Tetragonal Hg3Zn2Te5 from first principles

The starting structure is that of HgTe (F-43m), with 2/5 of the Hg replaced by Zn in one ordered arrangement.

HSE06: hybrid DFT (our DFT code), gave the structure
r2SCAN: meta-GGA DFT (our DFT code), relaxed for itself
r2SCAN+SOC: meta-GGA DFT (our DFT code), at the HSE06 geometry

Computing times, on virtual CPUs of a shared AMD EPYC server
Method | k-points | One run
HSE06 (our DFT code) | 6×6×6 | 76 s on 12 CPUs
r2SCAN (our DFT code) | 6×6×6 | 2 min on 1 CPU
rMS-RPBEl (VASP) | 6×6×6 | not given
r2SCAN+SOC (our DFT code) | 6×6×6 | 78 s on 4 CPUs
HISS (our DFT code) | 4×4×4 | 68 s on 4 CPUs
One run is the wall time to compute the 10-atom cell from scratch, at fixed geometry with those k-points, plus any analysis of its bands, orbitals and charges, which differs between methods. Semilocal runs correct the energies, forces and stresses of HISS (our DFT code) for a coarse k-mesh, and a single run's time leaves them out.

The crystal is tetragonal (I-4m2). Its primitive cell in JSON:
{"lattice_angstrom": [[-4.5158, 0.0, 0.0], [0.0, 4.5158, 0.0], [-2.2579, 2.2579, -16.0306]], "species": ["Zn", "Zn", "Te", "Te", "Te", "Te", "Te", "Hg", "Hg", "Hg"], "fractional": [[0.5985, 0.5985, 0.8029], [0.4015, 0.4015, 0.1971], [0.144, 0.644, 0.712], [0.75, 0.25, 0.5], [0.356, 0.856, 0.288], [0.9469, 0.4469, 0.1062], [0.5531, 0.0531, 0.8938], [0.0, 0.0, 0.0], [0.1971, 0.1971, 0.6057], [0.8029, 0.8029, 0.3943]]}

Zn has 4 Te at 2.69 Å; Hg has 4 Te at 2.82 to 2.83 Å.

Property | Method and value
Band gap (eV) | HSE06 gives 0.65, r2SCAN gives 0.24, r2SCAN+SOC gives 0.00
Formation energy (eV/atom) | HSE06 gives −0.405, r2SCAN gives −0.332
Volume per atom (Å³) | HSE06 gives 32.69, r2SCAN gives 32.56

The hybrid HISS in our DFT code disagrees on the band gap, giving 0.96 eV.

At 0 K, PBEsol in our DFT code finds no imaginary vibration at the zone centre.